Relaxed structures: Sc2MnAgC

A uniaxial stress strained Sc2MnAgC along [001]. Positive strain is tensile. Indices refer to the conventional cell of the ordered crystal (P4/mmm). The atoms and the rest of the lattice relaxed, so that the only stress is the imposed one.

Sc2MnAgC (P4/mmm), spin-polarized, relaxed in r2SCAN:
{"group": "P4/mmm", "cell": {"a": 4.57, "c": 3.896}, "sites": [["Ag", "1c", 0.5, 0.5, 0], ["C", "1b", 0, 0, 0.5], ["Mn", "1a", 0, 0, 0], ["Sc", "2e", 0, 0.5, 0.5]]}

Sc2MnAgC (P4/mmm), spin-polarized, relaxed in HSE06:
{"group": "P4/mmm", "cell": {"a": 4.572, "c": 3.991}, "sites": [["Ag", "1c", 0.5, 0.5, 0], ["C", "1b", 0, 0, 0.5], ["Mn", "1a", 0, 0, 0], ["Sc", "2e", 0, 0.5, 0.5]]}

Sc2MnAgC (P4/mmm), +0.5% uniaxial strain along [001], spin-polarized, relaxed in r2SCAN:
{"group": "P4/mmm", "cell": {"a": 4.566, "c": 3.915}, "sites": [["Ag", "1c", 0.5, 0.5, 0], ["C", "1b", 0, 0, 0.5], ["Mn", "1a", 0, 0, 0], ["Sc", "2e", 0, 0.5, 0.5]]}

Sc2MnAgC (P4/mmm), +0.5% uniaxial strain along [001], spin-polarized, relaxed in PBEsol:
{"group": "P4/mmm", "cell": {"a": 4.525, "c": 3.784}, "sites": [["Ag", "1c", 0.5, 0.5, 0], ["C", "1b", 0, 0, 0.5], ["Mn", "1a", 0, 0, 0], ["Sc", "2e", 0, 0.5, 0.5]]}

Sc2MnAgC (P4/mmm), +0.5% uniaxial strain along [001], spin-polarized, relaxed in HSE06:
{"group": "P4/mmm", "cell": {"a": 4.568, "c": 4.011}, "sites": [["Ag", "1c", 0.5, 0.5, 0], ["C", "1b", 0, 0, 0.5], ["Mn", "1a", 0, 0, 0], ["Sc", "2e", 0, 0.5, 0.5]]}

Sc2MnAgC (P4/mmm), +1% uniaxial strain along [001], spin-polarized, relaxed in r2SCAN:
{"group": "P4/mmm", "cell": {"a": 4.562, "c": 3.935}, "sites": [["Ag", "1c", 0.5, 0.5, 0], ["C", "1b", 0, 0, 0.5], ["Mn", "1a", 0, 0, 0], ["Sc", "2e", 0, 0.5, 0.5]]}

Sc2MnAgC (P4/mmm), +1% uniaxial strain along [001], spin-polarized, relaxed in PBEsol:
{"group": "P4/mmm", "cell": {"a": 4.521, "c": 3.803}, "sites": [["Ag", "1c", 0.5, 0.5, 0], ["C", "1b", 0, 0, 0.5], ["Mn", "1a", 0, 0, 0], ["Sc", "2e", 0, 0.5, 0.5]]}

Sc2MnAgC (P4/mmm), +1% uniaxial strain along [001], spin-polarized, relaxed in HSE06:
{"group": "P4/mmm", "cell": {"a": 4.564, "c": 4.031}, "sites": [["Ag", "1c", 0.5, 0.5, 0], ["C", "1b", 0, 0, 0.5], ["Mn", "1a", 0, 0, 0], ["Sc", "2e", 0, 0.5, 0.5]]}

Sc2MnAgC (P4/mmm), +1.5% uniaxial strain along [001], spin-polarized, relaxed in r2SCAN:
{"group": "P4/mmm", "cell": {"a": 4.558, "c": 3.954}, "sites": [["Ag", "1c", 0.5, 0.5, 0], ["C", "1b", 0, 0, 0.5], ["Mn", "1a", 0, 0, 0], ["Sc", "2e", 0, 0.5, 0.5]]}

Sc2MnAgC (P4/mmm), +1.5% uniaxial strain along [001], spin-polarized, relaxed in PBEsol:
{"group": "P4/mmm", "cell": {"a": 4.517, "c": 3.822}, "sites": [["Ag", "1c", 0.5, 0.5, 0], ["C", "1b", 0, 0, 0.5], ["Mn", "1a", 0, 0, 0], ["Sc", "2e", 0, 0.5, 0.5]]}

Sc2MnAgC (P4/mmm), +1.5% uniaxial strain along [001], spin-polarized, relaxed in HSE06:
{"group": "P4/mmm", "cell": {"a": 4.56, "c": 4.051}, "sites": [["Ag", "1c", 0.5, 0.5, 0], ["C", "1b", 0, 0, 0.5], ["Mn", "1a", 0, 0, 0], ["Sc", "2e", 0, 0.5, 0.5]]}

Sc2MnAgC (P4/mmm), +1.5% uniaxial strain along [001], other dimensions held, spin-polarized, relaxed in r2SCAN:
{"group": "P4/mmm", "cell": {"a": 4.57, "c": 3.954}, "sites": [["Ag", "1c", 0.5, 0.5, 0], ["C", "1b", 0, 0, 0.5], ["Mn", "1a", 0, 0, 0], ["Sc", "2e", 0, 0.5, 0.5]]}

Sc2MnAgC (P4/mmm), +1.5% uniaxial strain along [001], other dimensions held, spin-polarized, relaxed in PBEsol:
{"group": "P4/mmm", "cell": {"a": 4.53, "c": 3.822}, "sites": [["Ag", "1c", 0.5, 0.5, 0], ["C", "1b", 0, 0, 0.5], ["Mn", "1a", 0, 0, 0], ["Sc", "2e", 0, 0.5, 0.5]]}

Sc2MnAgC (P4/mmm), +1.5% uniaxial strain along [001], other dimensions held, spin-polarized, relaxed in HSE06:
{"group": "P4/mmm", "cell": {"a": 4.572, "c": 4.051}, "sites": [["Ag", "1c", 0.5, 0.5, 0], ["C", "1b", 0, 0, 0.5], ["Mn", "1a", 0, 0, 0], ["Sc", "2e", 0, 0.5, 0.5]]}
